Relaxed structures from a DFT study of interstitial Mo in HfO2 (Pca21)

They can include metastable forms and reference structures, such as a clean host or a free molecule. Learned potentials proposed many of the starting structures, and made any amorphous part.

A periodic cell (Hf64MoO128, charge +1, atomic moments summing to 0.9 μB), relaxed in r2SCAN:
193
Lattice="0 10.0601 10.1175 0 10.0601 -10.1175 -10.4923 10.0601 0" pbc="T T T"
O -6.432 15.271 -8.856
O -1.129 10.211 -8.831
O -3.814 14.894 -8.846
O -1.913 12.908 -8.314
O -7.098 17.88 -8.28
Hf -2.787 11.246 -7.562
Hf -5.402 13.911 -7.585
Hf -8.028 16.236 -7.569
Hf -0.203 8.837 -7.524
O -1.447 10.234 -6.295
O -4.028 14.906 -6.32
O -6.652 15.275 -6.319
O -9.343 19.96 -6.302
O -0.72 7.865 -5.775
O -3.332 12.236 -5.774
O -5.942 12.916 -5.789
O -0.724 12.917 -5.782
O -8.586 17.28 -5.796
O -3.335 17.281 -5.797
O -5.945 17.933 -5.747
O -8.635 22.338 -5.633
Hf -5.075 11.236 -5.055
Hf -7.684 13.904 -5.056
Hf -2.474 8.874 -5.037
Hf -2.45 13.92 -5.05
Hf -10.31 16.246 -5.042
Hf -5.061 16.249 -5.042
Hf -7.688 18.931 -5.037
Hf -10.38 21.313 -4.993
O -1.175 5.201 -3.78
O -3.838 9.868 -3.789
O -6.455 10.241 -3.811
O -1.225 10.233 -3.774
O -9.052 14.909 -3.789
O -3.83 14.894 -3.786
O -6.439 15.267 -3.795
O -1.209 15.276 -3.789
O -9.076 19.935 -3.795
O -3.824 19.931 -3.783
O -6.445 20.315 -3.806
O -9.073 24.96 -3.789
O -7.129 12.898 -3.288
O -1.893 12.901 -3.271
O -9.765 17.282 -3.267
O -7.147 17.961 -3.251
O -1.897 7.878 -3.246
O -4.523 12.231 -3.248
O -4.529 17.263 -3.244
O -1.914 17.944 -3.243
O -9.807 22.271 -3.185
O -7.154 22.986 -3.243
Hf -8.088 11.227 -2.634
Hf -0.142 3.839 -2.505
Hf -2.774 6.205 -2.516
Hf -5.418 8.876 -2.527
Hf -0.149 8.896 -2.523
Hf -2.775 11.227 -2.539
Hf -5.413 13.9 -2.528
Hf -0.163 13.916 -2.512
Hf -8.036 16.294 -2.537
Hf -2.793 16.263 -2.527
Hf -5.396 18.961 -2.525
Hf -8.028 21.297 -2.526
O -1.406 5.22 -1.259
O -4 9.844 -1.255
O -6.774 10.149 -1.317
O -1.389 10.263 -1.256
O -4.039 14.897 -1.257
O -9.298 14.998 -1.273
O -6.628 15.311 -1.292
O -1.4 15.293 -1.266
O -9.26 19.933 -1.268
O -4.028 19.929 -1.257
O -6.641 20.316 -1.276
O -9.273 24.959 -1.265
O -8.71 12.488 -0.968
O -5.926 7.815 -0.768
O -3.245 12.292 -0.78
O -8.589 27.307 -0.77
O -0.728 2.859 -0.72
O -3.295 7.19 -0.712
O -0.671 7.901 -0.731
O -5.997 12.852 -0.699
O -0.668 12.948 -0.698
O -8.547 17.279 -0.713
O -3.305 17.262 -0.717
O -0.696 17.95 -0.72
O -5.925 17.959 -0.72
O -8.54 22.29 -0.715
O -3.327 22.301 -0.725
O -5.934 22.98 -0.713
Hf -2.446 3.855 0.001
Hf -5.04 6.17 0.001
Hf -2.398 8.871 0.01
Hf -10.34 11.256 0.025
Hf -2.414 13.953 0.005
Hf -7.722 14.108 -0.02
Hf -10.327 16.295 0.016
Hf -5.042 16.29 0
Hf -2.433 18.946 0.013
Hf -7.672 18.96 0.001
Hf -10.289 21.304 0.001
Hf -5.052 21.299 0.005
Hf -7.682 23.974 0.004
Hf -10.314 26.323 -0.009
Hf -7.626 8.715 0.059
Hf -4.801 11.24 0.092
Mo -7.38 11.457 0.235
O -8.826 10.03 1.219
O -6.153 10.048 1.182
O -1.202 5.219 1.268
O -3.632 9.906 1.32
O -1.113 10.246 1.281
O -9.082 14.934 1.275
O -3.817 14.907 1.271
O -6.443 15.303 1.258
O -1.187 15.302 1.273
O -9.029 19.946 1.256
O -3.784 19.947 1.273
O -6.417 20.309 1.259
O -9.066 24.983 1.264
O -4.488 7.206 1.78
O -1.863 7.861 1.799
O -9.809 12.264 1.839
O -7.183 12.911 1.806
O -1.886 12.93 1.79
O -9.756 17.278 1.809
O -4.516 17.27 1.806
O -1.907 17.935 1.828
O -7.143 17.957 1.817
O -9.756 22.309 1.808
O -4.529 22.291 1.818
O -7.145 22.984 1.809
O -9.723 27.402 1.753
O -4.469 12.263 1.852
Hf -0.181 3.878 2.546
Hf -2.772 6.2 2.53
Hf -0.136 8.884 2.535
Hf -5.402 13.939 2.536
Hf -0.155 13.916 2.527
Hf -2.786 16.255 2.545
Hf -5.397 18.953 2.528
Hf -8.016 21.298 2.525
Hf -5.331 8.835 2.593
Hf -2.703 11.264 2.592
Hf -8.032 16.294 2.55
Hf -8.121 11.285 2.767
O -1.411 5.222 3.804
O -4.017 9.891 3.819
O -6.665 10.219 3.778
O -1.39 10.225 3.812
O -9.275 14.906 3.8
O -4.035 14.893 3.798
O -6.641 15.28 3.783
O -1.405 15.273 3.807
O -9.258 19.928 3.777
O -4.044 19.932 3.804
O -6.644 20.308 3.784
O -9.279 24.96 3.8
O -0.698 7.881 4.347
O -5.98 12.89 4.303
O -0.721 12.89 4.295
O -8.568 17.258 4.343
O -3.326 17.255 4.339
O -5.94 17.939 4.323
O -8.564 22.287 4.329
O -3.313 12.238 4.38
Hf -7.674 18.939 5.042
Hf -10.32 21.282 5.027
Hf -2.437 8.876 5.083
Hf -5.059 11.242 5.07
Hf -2.431 13.918 5.085
Hf -7.676 13.959 5.084
Hf -10.321 16.268 5.075
Hf -5.058 16.27 5.068
O -1.2 10.252 6.333
O -3.814 14.911 6.327
O -6.439 15.273 6.317
O -9.085 19.907 6.289
O -7.142 17.926 6.833
O -9.794 22.309 6.769
O -4.534 12.233 6.869
O -1.901 12.923 6.882
O -9.781 17.263 6.871
O -4.519 17.276 6.86
Hf -0.166 8.892 7.603
Hf -2.783 11.236 7.598
Hf -5.409 13.908 7.601
Hf -8.03 16.257 7.577
O -6.655 15.264 8.844
O -9.347 20.028 8.827
O -1.436 10.253 8.876
O -4.023 14.895 8.851

A periodic cell (Hf64MoO128, charge +3, atomic moments summing to 2.8 μB), relaxed in r2SCAN:
193
Lattice="0 10.0601 10.1175 0 10.0601 -10.1175 -10.4923 10.0601 0" pbc="T T T"
O -1.085 10.164 -8.812
O -3.826 14.901 -8.848
O -6.444 15.288 -8.848
O -1.911 12.879 -8.355
O -7.09 17.895 -8.255
Hf -5.421 13.911 -7.58
Hf -8.037 16.226 -7.559
Hf -0.259 8.785 -7.473
Hf -2.81 11.255 -7.547
O -9.375 20.003 -6.371
O -1.489 10.216 -6.277
O -4.051 14.917 -6.32
O -6.677 15.283 -6.31
O -3.364 12.241 -5.779
O -5.968 12.921 -5.778
O -0.763 12.903 -5.806
O -8.64 17.307 -5.832
O -3.368 17.299 -5.82
O -5.967 17.94 -5.76
O -0.766 7.847 -5.746
O -8.683 22.351 -5.591
Hf -5.102 11.238 -5.056
Hf -2.474 13.923 -5.05
Hf -7.709 18.934 -5.061
Hf -2.526 8.865 -5.021
Hf -7.701 13.899 -5.042
Hf -10.326 16.236 -5.031
Hf -5.086 16.254 -5.044
Hf -10.438 21.307 -4.99
O -1.207 5.213 -3.787
O -3.878 9.865 -3.78
O -1.261 10.227 -3.772
O -6.493 10.253 -3.798
O -9.076 14.918 -3.791
O -3.856 14.891 -3.787
O -6.456 15.265 -3.794
O -1.238 15.272 -3.792
O -9.114 19.928 -3.833
O -3.857 19.933 -3.786
O -6.481 20.318 -3.838
O -9.102 24.956 -3.789
O -1.901 12.89 -3.293
O -9.782 17.276 -3.262
O -4.547 17.266 -3.254
O -1.941 17.945 -3.252
O -7.169 17.96 -3.282
O -7.169 22.985 -3.254
O -1.922 7.884 -3.232
O -4.535 12.229 -3.247
O -7.157 12.903 -3.247
O -9.839 22.256 -3.182
Hf -8.14 11.204 -2.674
Hf -2.776 11.217 -2.567
Hf -5.408 13.906 -2.551
Hf -0.184 3.862 -2.526
Hf -2.8 6.213 -2.513
Hf -5.453 8.876 -2.521
Hf -0.164 8.896 -2.53
Hf -0.176 13.911 -2.513
Hf -8.047 16.307 -2.548
Hf -2.815 16.268 -2.534
Hf -5.419 18.97 -2.538
Hf -8.053 21.295 -2.543
O -1.417 5.227 -1.264
O -6.914 10.105 -1.326
O -1.401 10.265 -1.251
O -4.05 14.894 -1.256
O -9.302 14.964 -1.271
O -6.635 15.294 -1.295
O -1.405 15.313 -1.273
O -9.27 19.925 -1.281
O -4.059 19.93 -1.256
O -6.659 20.318 -1.294
O -9.284 24.961 -1.269
O -4.015 9.859 -1.243
O -1.498 20.326 -1.214
O -5.961 7.824 -0.757
O -3.2 12.327 -0.811
O -8.622 12.428 -0.828
O -8.615 27.308 -0.811
O -0.711 2.868 -0.741
O -3.314 7.202 -0.72
O -0.673 7.899 -0.738
O -5.951 12.799 -0.666
O -0.667 12.966 -0.695
O -8.554 17.255 -0.713
O -3.323 17.261 -0.723
O -5.95 17.95 -0.743
O -0.72 17.953 -0.731
O -8.549 22.293 -0.731
O -3.347 22.318 -0.741
O -5.951 22.989 -0.71
Hf -2.462 3.86 -0.005
Hf -5.048 6.167 0.002
Hf -2.376 8.847 0.015
Hf -10.416 11.26 0.031
Hf -2.394 14 0.007
Hf -7.761 14.184 -0.029
Hf -10.344 16.297 0.015
Hf -5.05 16.305 -0.005
Hf -2.458 18.939 0.018
Hf -7.685 18.965 -0.012
Hf -10.293 21.31 -0.003
Hf -5.067 21.305 0.003
Hf -7.702 23.975 0.003
Hf -10.329 26.329 -0.028
Hf -7.657 8.614 0.108
Hf -4.591 11.273 0.136
Mo -7.227 11.433 0.194
O -6.061 10.042 1.096
O -8.661 10.201 1.104
O -1.213 5.214 1.264
O -3.546 9.962 1.337
O -1.079 10.249 1.297
O -3.827 14.913 1.273
O -9.086 14.951 1.279
O -6.46 15.28 1.251
O -1.188 15.322 1.275
O -9.021 19.954 1.25
O -3.779 19.96 1.279
O -6.422 20.307 1.25
O -9.082 25.015 1.266
O -7.193 12.863 1.711
O -9.672 27.499 1.669
O -4.485 7.236 1.756
O -1.861 7.853 1.785
O -1.884 12.944 1.772
O -9.767 17.28 1.801
O -4.534 17.274 1.796
O -1.927 17.913 1.832
O -7.154 17.954 1.805
O -9.752 22.326 1.796
O -4.542 22.3 1.818
O -7.161 22.995 1.811
O -9.809 12.278 1.858
O -4.44 12.29 1.889
Hf -2.787 6.206 2.53
Hf -0.137 8.883 2.54
Hf -0.161 13.917 2.522
Hf -5.403 13.961 2.541
Hf -5.414 18.957 2.525
Hf -8.028 21.305 2.524
Hf -0.21 3.883 2.551
Hf -5.32 8.84 2.605
Hf -2.811 16.249 2.553
Hf -8.049 16.318 2.563
Hf -2.653 11.31 2.661
Hf -8.155 11.384 2.852
O -6.703 10.209 3.717
O -1.437 5.219 3.801
O -4.034 9.914 3.818
O -1.396 10.21 3.838
O -9.293 14.901 3.801
O -4.062 14.887 3.806
O -6.654 15.278 3.781
O -1.421 15.269 3.805
O -9.276 19.938 3.774
O -4.072 19.93 3.812
O -6.664 20.312 3.786
O -9.294 24.966 3.799
O -6.068 12.847 4.228
O -0.725 7.872 4.344
O -0.765 12.864 4.262
O -3.357 17.248 4.338
O -8.595 17.261 4.34
O -5.969 17.938 4.312
O -8.59 22.287 4.347
O -3.345 12.256 4.407
Hf -7.694 18.938 5.034
Hf -10.344 21.28 5.033
Hf -2.461 8.869 5.091
Hf -5.085 11.249 5.068
Hf -2.457 13.937 5.096
Hf -7.693 13.986 5.101
Hf -10.353 16.269 5.078
Hf -5.085 16.283 5.075
O -3.841 14.922 6.329
O -6.462 15.271 6.315
O -9.12 19.894 6.273
O -1.229 10.265 6.352
O -7.155 17.924 6.821
O -9.81 22.324 6.791
O -4.563 12.241 6.854
O -1.922 12.931 6.878
O -9.803 17.264 6.865
O -4.546 17.289 6.862
Hf -0.201 8.89 7.603
Hf -2.812 11.236 7.594
Hf -5.427 13.908 7.614
Hf -8.05 16.25 7.559
O -6.673 15.273 8.845
O -9.453 20.101 8.793
O -4.037 14.902 8.852

A periodic cell (Hf64MoO128, charge +5, atomic moments summing to 0.9 μB), relaxed in r2SCAN:
193
Lattice="0 10.0601 10.1175 0 10.0601 -10.1175 -10.4923 10.0601 0" pbc="T T T"
O -3.806 14.902 -8.853
O -1.05 10.152 -8.798
O -6.422 15.29 -8.839
O -1.867 12.845 -8.38
O -7.018 17.869 -8.177
Hf -5.396 13.898 -7.578
Hf -0.231 8.784 -7.455
Hf -2.791 11.247 -7.536
Hf -8.002 16.187 -7.526
O -9.328 20.033 -6.408
O -1.462 10.194 -6.275
O -4.026 14.908 -6.32
O -6.654 15.268 -6.3
O -8.645 17.308 -5.859
O -0.749 7.83 -5.756
O -3.351 12.226 -5.775
O -5.952 12.912 -5.769
O -0.761 12.884 -5.818
O -3.355 17.301 -5.836
O -5.934 17.93 -5.74
O -8.705 22.365 -5.506
Hf -5.086 11.224 -5.051
Hf -2.457 13.912 -5.052
Hf -7.692 18.909 -5.053
Hf -2.516 8.854 -5.016
Hf -7.684 13.881 -5.036
Hf -10.313 16.224 -5.026
Hf -5.058 16.244 -5.039
Hf -10.448 21.296 -4.973
O -1.198 5.212 -3.788
O -3.874 9.845 -3.774
O -6.489 10.246 -3.763
O -1.263 10.213 -3.766
O -9.065 14.909 -3.791
O -3.843 14.879 -3.782
O -6.44 15.26 -3.795
O -1.228 15.262 -3.792
O -9.113 19.912 -3.849
O -3.852 19.934 -3.787
O -6.477 20.309 -3.839
O -9.096 24.946 -3.785
O -1.884 12.874 -3.301
O -9.763 17.265 -3.264
O -4.522 17.258 -3.254
O -7.151 17.949 -3.283
O -1.925 17.941 -3.251
O -7.142 22.979 -3.268
O -1.908 7.872 -3.238
O -4.522 12.221 -3.246
O -7.147 12.906 -3.233
O -9.84 22.231 -3.158
Hf -8.165 11.209 -2.745
Hf -2.765 11.206 -2.572
Hf -5.373 13.911 -2.571
Hf -8.029 16.302 -2.558
Hf -0.182 3.873 -2.537
Hf -2.783 6.207 -2.51
Hf -5.429 8.84 -2.513
Hf -0.152 8.887 -2.531
Hf -0.162 13.897 -2.509
Hf -2.796 16.264 -2.534
Hf -5.4 18.964 -2.535
Hf -8.04 21.286 -2.545
O -1.401 5.222 -1.265
O -6.911 10.199 -1.265
O -9.28 14.939 -1.271
O -6.604 15.284 -1.301
O -1.38 15.32 -1.273
O -9.253 19.911 -1.289
O -4.043 19.927 -1.255
O -6.643 20.306 -1.294
O -9.266 24.958 -1.268
O -4.023 9.865 -1.235
O -1.395 10.253 -1.247
O -4.035 14.884 -1.249
O -1.49 20.334 -1.199
O -8.615 27.31 -0.856
O -3.174 12.34 -0.822
O -8.556 12.388 -0.795
O -3.334 22.324 -0.754
O -0.673 2.871 -0.746
O -3.325 7.22 -0.737
O -6.006 7.876 -0.698
O -0.659 7.885 -0.74
O -5.949 12.716 -0.679
O -0.649 12.965 -0.691
O -8.532 17.232 -0.715
O -3.303 17.251 -0.718
O -5.927 17.935 -0.748
O -0.705 17.957 -0.745
O -8.527 22.288 -0.735
O -5.936 22.987 -0.705
Hf -7.748 14.214 -0.062
Hf -10.311 26.327 -0.051
Hf -2.447 3.858 -0.004
Hf -5.035 6.176 0.004
Hf -2.354 8.836 0.025
Hf -10.431 11.267 0.04
Hf -2.362 14.011 0.007
Hf -10.326 16.293 0.023
Hf -5.018 16.306 0.005
Hf -2.436 18.933 0.018
Hf -7.661 18.951 -0.013
Hf -10.271 21.302 -0.008
Hf -5.048 21.3 0.005
Hf -7.684 23.969 0.007
Mo -7.213 11.375 0.145
Hf -4.51 11.284 0.15
Hf -7.727 8.502 0.254
O -8.576 10.288 1.05
O -6.063 10.093 1.102
O -6.427 15.192 1.247
O -8.994 19.943 1.244
O -1.185 5.194 1.263
O -1.052 10.246 1.304
O -9.037 14.936 1.279
O -3.784 14.917 1.284
O -1.148 15.331 1.277
O -3.752 19.949 1.285
O -6.401 20.296 1.256
O -9.066 25.052 1.269
O -3.522 9.967 1.359
O -7.136 12.675 1.55
O -9.522 27.653 1.545
O -4.45 7.242 1.749
O -1.83 7.834 1.771
O -1.862 12.943 1.755
O -9.739 17.263 1.801
O -4.501 17.266 1.804
O -7.115 17.921 1.791
O -1.866 17.894 1.82
O -9.72 22.33 1.786
O -4.513 22.294 1.816
O -7.142 22.997 1.819
O -9.733 12.277 1.893
O -4.407 12.304 1.888
Hf -2.761 6.194 2.53
Hf -0.117 8.869 2.535
Hf -0.144 13.908 2.513
Hf -5.39 18.952 2.527
Hf -8.008 21.294 2.522
Hf -0.192 3.864 2.555
Hf -5.266 8.825 2.634
Hf -5.336 13.972 2.558
Hf -8.027 16.311 2.575
Hf -2.773 16.254 2.559
Hf -2.618 11.333 2.691
Hf -8.082 11.446 2.995
O -6.678 10.16 3.717
O -1.415 5.205 3.799
O -4.013 9.923 3.835
O -1.384 10.189 3.841
O -9.264 14.883 3.801
O -4.045 14.883 3.814
O -6.615 15.263 3.787
O -1.4 15.25 3.808
O -9.259 19.931 3.76
O -4.052 19.918 3.816
O -6.645 20.302 3.798
O -9.276 24.952 3.801
O -6.2 12.745 4.082
O -0.794 12.816 4.219
O -0.71 7.86 4.339
O -8.574 17.245 4.341
O -3.339 17.236 4.342
O -5.952 17.931 4.316
O -3.389 12.287 4.397
O -8.581 22.272 4.362
Hf -7.676 18.923 5.031
Hf -10.343 21.26 5.012
Hf -2.446 8.858 5.098
Hf -5.08 11.234 5.075
Hf -2.445 13.932 5.105
Hf -7.683 14.009 5.127
Hf -10.345 16.259 5.077
Hf -5.069 16.284 5.078
O -9.121 19.88 6.249
O -3.827 14.925 6.331
O -6.447 15.27 6.318
O -1.215 10.263 6.356
O -4.551 12.248 6.836
O -7.137 17.93 6.835
O -9.796 22.334 6.776
O -1.901 12.924 6.87
O -9.791 17.26 6.854
O -4.54 17.281 6.872
Hf -0.187 8.881 7.602
Hf -2.804 11.231 7.593
Hf -5.41 13.905 7.63
Hf -8.039 16.247 7.552
O -9.451 20.15 8.767
O -4.021 14.908 8.858
O -6.655 15.286 8.852

A periodic cell (Hf32MoO64, charge +4, atomic moments summing to 1.8 μB), relaxed in r2SCAN:
97
Lattice="10.4923 0 0 5.2462 -10.0601 0 5.2462 0 -10.1175" pbc="T T T"
Hf 15.919 -8.863 -10.1
Hf 15.906 -3.849 -10.101
O 11.695 -0.402 -8.964
O 14.371 -9.778 -8.866
O 11.862 -5.265 -8.885
O 17.151 -5.227 -8.875
O 14.532 -4.921 -8.878
O 6.538 -0.221 -8.867
O 9.306 -4.776 -8.836
O 14.212 -0.017 -8.683
O 13.941 -2.433 -8.457
O 11.13 -7.898 -8.382
O 8.601 -7.113 -8.413
O 8.473 -2.205 -8.403
O 16.529 -7.903 -8.294
O 13.783 -7.196 -8.302
O 5.946 -2.911 -8.3
O 11.305 -2.771 -8.243
Hf 12.829 -8.848 -7.59
Hf 10.308 -6.186 -7.635
Hf 15.56 -6.248 -7.593
Hf 12.976 -4.11 -7.643
Hf 7.685 -3.911 -7.6
Hf 9.955 -1.129 -7.599
Hf 5.164 -1.258 -7.514
Mo 12.702 -1.218 -7.531
Hf 18.293 -8.508 -7.298
O 16.657 -10.048 -6.502
O 14.086 -9.931 -6.298
O 6.46 -5.243 -6.33
O 11.681 -5.161 -6.324
O 9.094 -4.911 -6.315
O 14.322 -4.869 -6.316
O 3.435 -0.151 -6.316
O 6.269 -0.1 -6.284
O 9.527 -7.495 -6.051
O 12.473 -2.633 -6.069
O 12.289 -7.778 -5.819
O 14.958 -7.236 -5.823
O 7.145 -2.841 -5.85
O 9.722 -2.198 -5.819
O 4.55 -2.223 -5.708
O 7.049 -7.789 -5.62
Hf 10.63 -3.84 -5.087
Hf 15.82 -8.849 -5.015
Hf 13.291 -6.198 -5.026
Hf 8.032 -6.132 -5
Hf 5.447 -3.874 -5.049
Hf 7.973 -1.23 -4.966
Hf 10.689 -8.814 -4.949
Hf 13.297 -1.375 -4.65
O 11.941 -0.094 -3.852
O 9.329 -9.938 -3.805
O 14.552 -9.886 -3.771
O 6.688 -5.198 -3.776
O 11.894 -5.171 -3.799
O 9.328 -4.804 -3.804
O 14.542 -4.817 -3.788
O 6.709 -0.119 -3.76
O 11.484 -2.654 -3.55
O 11.256 -7.821 -3.264
O 8.667 -7.208 -3.314
O 13.857 -7.181 -3.282
O 6.066 -2.784 -3.313
O 5.959 -7.867 -3.203
O 8.688 -2.201 -3.247
O 3.486 -2.235 -3.02
Hf 7.734 -8.846 -2.553
Hf 10.398 -1.151 -2.58
Hf 12.998 -8.826 -2.504
Hf 5.106 -6.18 -2.511
Hf 10.347 -6.17 -2.501
Hf 12.962 -3.919 -2.477
Hf 7.715 -3.848 -2.51
Hf 5.189 -1.151 -2.459
O 9.137 -9.833 -1.288
O 14.42 -9.818 -1.256
O 6.475 -5.191 -1.262
O 11.714 -5.189 -1.271
O 9.096 -4.843 -1.271
O 1.269 -0.177 -1.316
O 6.551 -0.135 -1.267
O 3.866 -4.802 -1.247
O 7.146 -2.832 -0.77
O 12.363 -2.834 -0.775
O 9.807 -2.179 -0.824
O 7.149 -7.893 -0.746
O 12.389 -7.843 -0.745
O 4.53 -7.183 -0.749
O 9.779 -7.205 -0.727
O 4.58 -2.105 -0.64
Hf 8.105 -1.163 -0.202
Hf 5.465 -8.843 -0.059
Hf 2.767 -1.14 -0.073
Hf 8.057 -6.221 -0.026
Hf 13.289 -6.177 -0.035
Hf 5.417 -3.816 -0.002

A periodic cell (Hf32MoO64, charge +4, atomic moments summing to 1.8 μB), relaxed in r2SCAN:
97
Lattice="10.4923 0 0 5.2462 -10.0601 0 5.2462 0 -10.1175" pbc="T T T"
Hf 15.9 -8.892 -10.116
Hf 18.482 -6.278 -10.053
Hf 16.017 -3.796 -10.114
Hf 13.328 -6.482 -10.015
Hf 10.164 -3.721 -10.015
Mo 12.971 -3.814 -9.771
O 14.532 -9.957 -8.873
O 19.785 -9.907 -8.863
O 6.669 -0.189 -8.866
O 11.912 -0.172 -8.872
O 17.175 -5.199 -8.813
O 14.589 -4.841 -8.822
O 12.105 -5.237 -8.725
O 9.273 -4.963 -8.739
O 8.768 -2.416 -8.598
O 13.81 -2.342 -8.586
O 11.379 -2.895 -8.474
O 11.269 -7.842 -8.363
O 16.483 -7.872 -8.339
O 8.611 -7.277 -8.288
O 13.912 -7.333 -8.32
O 6.046 -2.81 -8.347
Hf 12.936 -8.953 -7.568
Hf 18.173 -8.888 -7.552
Hf 5.089 -1.192 -7.636
Hf 10.327 -1.212 -7.619
Hf 10.335 -6.258 -7.497
Hf 15.591 -6.246 -7.547
Hf 7.704 -3.885 -7.524
Hf 13.065 -3.709 -7.083
O 14.305 -9.955 -6.364
O 6.407 -0.24 -6.36
O 9.085 -9.942 -6.347
O 6.42 -5.251 -6.276
O 11.661 -5.133 -6.265
O 11.667 -0.217 -6.348
O 14.308 -4.997 -6.229
O 9.012 -4.903 -6.233
O 14.72 -2.439 -6.097
O 9.657 -2.29 -5.961
O 7.148 -7.94 -5.758
O 12.371 -7.912 -5.82
O 14.991 -7.282 -5.794
O 9.755 -7.234 -5.762
O 7.035 -2.844 -5.819
O 12.208 -2.751 -5.616
Hf 10.642 -8.919 -5.091
Hf 15.861 -8.915 -5.053
Hf 8.008 -1.199 -5.083
Hf 7.989 -6.265 -5.004
Hf 13.248 -6.294 -4.978
Hf 5.365 -3.906 -5.044
Hf 10.524 -3.874 -4.986
Hf 13.243 -1.099 -5.023
O 9.244 -9.856 -3.83
O 14.48 -9.894 -3.825
O 11.862 -5.234 -3.779
O 6.625 -0.181 -3.842
O 11.856 -0.197 -3.802
O 6.599 -5.241 -3.732
O 9.221 -4.865 -3.689
O 14.498 -4.845 -3.734
O 5.937 -2.805 -3.373
O 8.599 -2.212 -3.361
O 5.917 -7.864 -3.262
O 11.212 -7.862 -3.317
O 3.339 -2.182 -3.348
O 8.57 -7.214 -3.219
O 13.838 -7.196 -3.213
O 11.145 -2.877 -3.209
Hf 7.629 -3.822 -2.65
Hf 7.648 -8.889 -2.573
Hf 12.915 -8.882 -2.587
Hf 12.902 -3.85 -2.56
Hf 5.058 -1.136 -2.59
Hf 5.037 -6.201 -2.456
Hf 10.344 -6.247 -2.54
Hf 10.309 -1.179 -2.537
O 9.062 -9.8 -1.296
O 14.356 -9.758 -1.317
O 11.616 -5.204 -1.252
O 1.192 -0.179 -1.279
O 6.439 -0.116 -1.317
O 3.698 -4.859 -1.202
O 6.388 -4.904 -1.06
O 8.905 -4.682 -1.098
O 7.105 -2.55 -0.94
O 4.456 -2.102 -0.883
O 7.095 -7.887 -0.804
O 12.388 -7.896 -0.751
O 1.912 -2.816 -0.782
O 4.547 -7.159 -0.677
O 9.792 -7.18 -0.729
O 9.744 -2.128 -0.739
Hf 2.761 -1.106 -0.074
Hf 8.057 -0.908 -0.083
Hf 5.407 -8.865 -0.003

A periodic cell (Hf32MoO64, charge +6), relaxed in r2SCAN:
97
Lattice="10.4923 0 0 5.2462 -10.0601 0 5.2462 0 -10.1175" pbc="T T T"
Hf 13.319 -1.217 -10.083
O 19.3 -9.451 -8.939
O 11.92 -5.173 -8.875
O 9.271 -4.839 -8.881
O 14.538 -4.766 -8.887
O 11.673 -0.286 -8.862
O 14.329 -9.826 -8.843
O 17.206 -5.321 -8.839
O 5.794 -0.143 -8.771
O 16.295 -7.814 -8.46
O 11.315 -7.78 -8.372
O 13.808 -7.061 -8.361
O 6.037 -3.019 -8.422
O 8.537 -2.204 -8.42
O 11.193 -2.873 -8.292
O 13.955 -2.087 -8.247
O 8.711 -7.285 -8.135
Mo 9.944 -8.877 -7.607
Hf 17.642 -8.897 -7.578
Hf 15.55 -6.084 -7.639
Hf 10.412 -5.952 -7.622
Hf 7.745 -3.921 -7.642
Hf 12.959 -3.785 -7.6
Hf 10.175 -1.228 -7.586
Hf 5.322 -1.622 -7.313
Hf 13.23 -8.582 -7.241
O 8.838 -9.938 -6.502
O 11.314 -9.773 -6.462
O 11.745 -5.185 -6.312
O 6.486 -5.146 -6.314
O 9.102 -4.939 -6.323
O 14.378 -4.828 -6.317
O 11.467 -0.136 -6.275
O 14.15 -10.031 -6.216
O 9.889 -7.487 -6.125
O 14.84 -7.434 -6.075
O 6.932 -2.555 -6.081
O 17.507 -7.819 -5.809
O 12.377 -2.835 -5.814
O 9.676 -2.331 -5.831
O 12.38 -7.769 -5.584
O 4.466 -2.215 -5.615
Hf 8.02 -6.214 -5.082
Hf 13.347 -6.129 -5.001
Hf 5.442 -3.905 -4.997
Hf 10.697 -3.869 -5.018
Hf 13.224 -1.243 -4.983
Hf 15.831 -8.856 -4.903
Hf 8.107 -1.319 -4.882
Hf 10.693 -8.674 -4.644
O 9.341 -9.98 -3.866
O 6.727 -0.12 -3.856
O 6.726 -5.257 -3.804
O 11.957 -5.241 -3.776
O 9.296 -4.905 -3.804
O 14.601 -4.863 -3.768
O 11.959 -0.165 -3.766
O 14.606 -9.985 -3.7
O 8.925 -7.432 -3.613
O 14.029 -7.313 -3.371
O 6.132 -2.82 -3.36
O 11.286 -2.873 -3.294
O 6.106 -7.862 -3.234
O 8.71 -2.274 -3.22
O 3.38 -2.198 -3.211
O 11.393 -7.842 -3.001
Hf 7.832 -8.911 -2.593
Hf 5.168 -1.208 -2.58
Hf 13.088 -8.921 -2.451
Hf 5.135 -6.209 -2.493
Hf 10.377 -6.154 -2.483
Hf 7.757 -3.904 -2.494
Hf 13.011 -3.871 -2.501
Hf 10.431 -1.258 -2.458
O 9.2 -9.889 -1.337
O 11.78 -5.267 -1.256
O 6.507 -5.208 -1.272
O 3.883 -4.874 -1.264
O 9.146 -4.861 -1.286
O 1.389 -0.242 -1.251
O 6.57 -0.24 -1.306
O 14.471 -9.922 -1.211
O 7.211 -7.862 -0.839
O 9.747 -7.229 -0.814
O 1.928 -2.87 -0.768
O 4.58 -2.184 -0.783
O 4.545 -7.224 -0.748
O 7.194 -2.867 -0.703
O 9.787 -2.218 -0.719
O 12.464 -7.953 -0.647
Hf 5.554 -8.885 -0.264
Hf 10.636 -8.928 -0.107
Hf 10.704 -3.885 -0.062
Hf 2.933 -1.241 -0.092
Hf 8.074 -6.18 -0.022
Hf 13.294 -6.236 -0.033
Hf 5.461 -3.85 -0.013
